Relaxed structures: Pd2Cd5Au

In Pd2Cd5Au, every Au atom was replaced by Li, Cu or Ag. Each began in the structure of Pd2Cd5Au, and the atoms and the lattice relaxed within its symmetry.

Pd2Cd5Au (Cmmm), relaxed in vdW-DF3-opt1 (Quantum ESPRESSO):
{"group": "Cmmm", "cell": {"a": 5.981, "b": 7.934, "c": 6.015}, "sites": [["Au", "2b", 0, 0.5, 0], ["Cd", "2d", 0, 0, 0.5], ["Cd", "8m", 0.25, 0.25, 0.2457], ["Pd", "2a", 0, 0, 0], ["Pd", "2c", 0, 0.5, 0.5]]}

Pd2Cd5Au (Cmmm), relaxed in HSE06 (our DFT code):
{"group": "Cmmm", "cell": {"a": 6.158, "b": 7.657, "c": 6.248}, "sites": [["Au", "2b", 0, 0.5, 0], ["Cd", "2d", 0, 0, 0.5], ["Cd", "8m", 0.25, 0.25, 0.2439], ["Pd", "2a", 0, 0, 0], ["Pd", "2c", 0, 0.5, 0.5]]}

Pd2Cd5Au (Cmmm), relaxed in LDA (SIESTA):
{"group": "Cmmm", "cell": {"a": 5.959, "b": 7.664, "c": 6.004}, "sites": [["Au", "2b", 0, 0.5, 0], ["Cd", "2d", 0, 0, 0.5], ["Cd", "8m", 0.25, 0.25, 0.246], ["Pd", "2a", 0, 0, 0], ["Pd", "2c", 0, 0.5, 0.5]]}

Pd2LiCd5 (Cmmm), relaxed in PBEsol (our DFT code):
{"group": "Cmmm", "cell": {"a": 5.933, "b": 7.834, "c": 5.975}, "sites": [["Cd", "2d", 0, 0, 0.5], ["Cd", "8m", 0.25, 0.25, 0.2437], ["Li", "2b", 0, 0.5, 0], ["Pd", "2a", 0, 0, 0], ["Pd", "2c", 0, 0.5, 0.5]]}

Pd2LiCd5 (Cmmm), relaxed in vdW-DF3-opt1 (Quantum ESPRESSO):
{"group": "Cmmm", "cell": {"a": 5.94, "b": 7.881, "c": 5.984}, "sites": [["Cd", "2d", 0, 0, 0.5], ["Cd", "8m", 0.25, 0.25, 0.2433], ["Li", "2b", 0, 0.5, 0], ["Pd", "2a", 0, 0, 0], ["Pd", "2c", 0, 0.5, 0.5]]}

Pd2LiCd5 (Cmmm), relaxed in r2SCAN+SOC (our DFT code):
{"group": "Cmmm", "cell": {"a": 5.993, "b": 7.88, "c": 6.037}, "sites": [["Cd", "2d", 0, 0, 0.5], ["Cd", "8m", 0.25, 0.25, 0.2436], ["Li", "2b", 0, 0.5, 0], ["Pd", "2a", 0, 0, 0], ["Pd", "2c", 0, 0.5, 0.5]]}

Pd2LiCd5 (Cmmm), relaxed in HSE06 (our DFT code) (doubtful: it relaxed to a cell whose proportions differ from the given one's by over 8%):
{"group": "Cmmm", "cell": {"a": 6.259, "b": 7.301, "c": 6.337}, "sites": [["Cd", "2d", 0, 0, 0.5], ["Cd", "8m", 0.25, 0.25, 0.241], ["Li", "2b", 0, 0.5, 0], ["Pd", "2a", 0, 0, 0], ["Pd", "2c", 0, 0.5, 0.5]]}

Pd2Cd5Cu (Cmmm), relaxed in PBEsol (our DFT code):
{"group": "Cmmm", "cell": {"a": 5.914, "b": 7.685, "c": 5.991}, "sites": [["Cd", "2d", 0, 0, 0.5], ["Cd", "8m", 0.25, 0.25, 0.2397], ["Cu", "2b", 0, 0.5, 0], ["Pd", "2a", 0, 0, 0], ["Pd", "2c", 0, 0.5, 0.5]]}

Pd2Cd5Cu (Cmmm), relaxed in vdW-DF3-opt1 (Quantum ESPRESSO):
{"group": "Cmmm", "cell": {"a": 5.932, "b": 7.706, "c": 6.012}, "sites": [["Cd", "2d", 0, 0, 0.5], ["Cd", "8m", 0.25, 0.25, 0.2397], ["Cu", "2b", 0, 0.5, 0], ["Pd", "2a", 0, 0, 0], ["Pd", "2c", 0, 0.5, 0.5]]}

Pd2Cd5Cu (Cmmm), relaxed in r2SCAN+SOC (our DFT code):
{"group": "Cmmm", "cell": {"a": 5.983, "b": 7.705, "c": 6.061}, "sites": [["Cd", "2d", 0, 0, 0.5], ["Cd", "8m", 0.25, 0.25, 0.2392], ["Cu", "2b", 0, 0.5, 0], ["Pd", "2a", 0, 0, 0], ["Pd", "2c", 0, 0.5, 0.5]]}

Pd2Cd5Ag (Cmmm), relaxed in PBEsol (our DFT code):
{"group": "Cmmm", "cell": {"a": 5.967, "b": 7.869, "c": 6.004}, "sites": [["Ag", "2b", 0, 0.5, 0], ["Cd", "2d", 0, 0, 0.5], ["Cd", "8m", 0.25, 0.25, 0.2454], ["Pd", "2a", 0, 0, 0], ["Pd", "2c", 0, 0.5, 0.5]]}

Pd2Cd5Ag (Cmmm), relaxed in vdW-DF3-opt1 (Quantum ESPRESSO):
{"group": "Cmmm", "cell": {"a": 5.985, "b": 7.906, "c": 6.022}, "sites": [["Ag", "2b", 0, 0.5, 0], ["Cd", "2d", 0, 0, 0.5], ["Cd", "8m", 0.25, 0.25, 0.2454], ["Pd", "2a", 0, 0, 0], ["Pd", "2c", 0, 0.5, 0.5]]}

Pd2Cd5Ag (Cmmm), relaxed in r2SCAN+SOC (our DFT code):
{"group": "Cmmm", "cell": {"a": 6.048, "b": 7.87, "c": 6.089}, "sites": [["Ag", "2b", 0, 0.5, 0], ["Cd", "2d", 0, 0, 0.5], ["Cd", "8m", 0.25, 0.25, 0.2452], ["Pd", "2a", 0, 0, 0], ["Pd", "2c", 0, 0.5, 0.5]]}

Pd2Cd5Ag (Cmmm), relaxed in HSE06 (our DFT code):
{"group": "Cmmm", "cell": {"a": 6.159, "b": 7.689, "c": 6.232}, "sites": [["Ag", "2b", 0, 0.5, 0], ["Cd", "2d", 0, 0, 0.5], ["Cd", "8m", 0.25, 0.25, 0.2449], ["Pd", "2a", 0, 0, 0], ["Pd", "2c", 0, 0.5, 0.5]]}

Pd2Cd5Ag (Cmmm), relaxed in LDA (SIESTA):
{"group": "Cmmm", "cell": {"a": 5.951, "b": 7.655, "c": 5.996}, "sites": [["Ag", "2b", 0, 0.5, 0], ["Cd", "2d", 0, 0, 0.5], ["Cd", "8m", 0.25, 0.25, 0.2454], ["Pd", "2a", 0, 0, 0], ["Pd", "2c", 0, 0.5, 0.5]]}

Pd2Cd5Cu (Cmmm), held on the lattice of Pd2Cd5Au, relaxed in r2SCAN (our DFT code):
{"group": "Cmmm", "cell": {"a": 6.059, "b": 7.85, "c": 6.107}, "sites": [["Cd", "2d", 0, 0, 0.5], ["Cd", "8m", 0.25, 0.25, 0.239], ["Cu", "2b", 0, 0.5, 0], ["Pd", "2a", 0, 0, 0], ["Pd", "2c", 0, 0.5, 0.5]]}

Pd2Cd5Cu (Cmmm), held on the lattice of Pd2Cd5Au, relaxed in PBEsol (our DFT code):
{"group": "Cmmm", "cell": {"a": 5.956, "b": 7.913, "c": 5.987}, "sites": [["Cd", "2d", 0, 0, 0.5], ["Cd", "8m", 0.25, 0.25, 0.2402], ["Cu", "2b", 0, 0.5, 0], ["Pd", "2a", 0, 0, 0], ["Pd", "2c", 0, 0.5, 0.5]]}

Pd2Cd5Cu (Cmmm), held on the lattice of Pd2Cd5Au, relaxed in vdW-DF3-opt1 (Quantum ESPRESSO):
{"group": "Cmmm", "cell": {"a": 5.981, "b": 7.934, "c": 6.015}, "sites": [["Cd", "2d", 0, 0, 0.5], ["Cd", "8m", 0.25, 0.25, 0.24], ["Cu", "2b", 0, 0.5, 0], ["Pd", "2a", 0, 0, 0], ["Pd", "2c", 0, 0.5, 0.5]]}

Pd2Cd5Cu (Cmmm), held on the lattice of Pd2Cd5Au, relaxed in r2SCAN+SOC (our DFT code):
{"group": "Cmmm", "cell": {"a": 6.048, "b": 7.857, "c": 6.096}, "sites": [["Cd", "2d", 0, 0, 0.5], ["Cd", "8m", 0.25, 0.25, 0.2391], ["Cu", "2b", 0, 0.5, 0], ["Pd", "2a", 0, 0, 0], ["Pd", "2c", 0, 0.5, 0.5]]}

Pd2Cd5Cu (Cmmm), held on the lattice of Pd2Cd5Au, relaxed in HSE06 (our DFT code):
{"group": "Cmmm", "cell": {"a": 6.156, "b": 7.658, "c": 6.246}, "sites": [["Cd", "2d", 0, 0, 0.5], ["Cd", "8m", 0.25, 0.25, 0.2382], ["Cu", "2b", 0, 0.5, 0], ["Pd", "2a", 0, 0, 0], ["Pd", "2c", 0, 0.5, 0.5]]}
